Relaxed structures: Al4P3As

In Al4P3As, every As atom was replaced by N or Sb. Each began in the structure of Al4P3As, and the atoms and the lattice relaxed within its symmetry.

Al4P3Sb (R3m), held on the lattice of Al4P3As, relaxed in r2SCAN (VASP):
{"group": "R3m", "cell": {"a": 3.905, "c": 38.268}, "sites": [["Al", "3a", 0, 0, 0.0021], ["Al", "3a", 0, 0, 0.2564], ["Al", "3a", 0, 0, 0.4932], ["Al", "3a", 0, 0, 0.7479], ["P", "3a", 0, 0, 0.4329], ["P", "3a", 0, 0, 0.6872], ["P", "3a", 0, 0, 0.9413], ["Sb", "3a", 0, 0, 0.1889]]}

Al4P3Sb (R3m), held on the lattice of Al4P3As, relaxed in PBEsol (VASP):
{"group": "R3m", "cell": {"a": 3.905, "c": 38.269}, "sites": [["Al", "3a", 0, 0, 0.2522], ["Al", "3a", 0, 0, 0.5071], ["Al", "3a", 0, 0, 0.7432], ["Al", "3a", 0, 0, 0.9978], ["P", "3a", 0, 0, 0.0586], ["P", "3a", 0, 0, 0.3129], ["P", "3a", 0, 0, 0.5675], ["Sb", "3a", 0, 0, 0.8108]]}
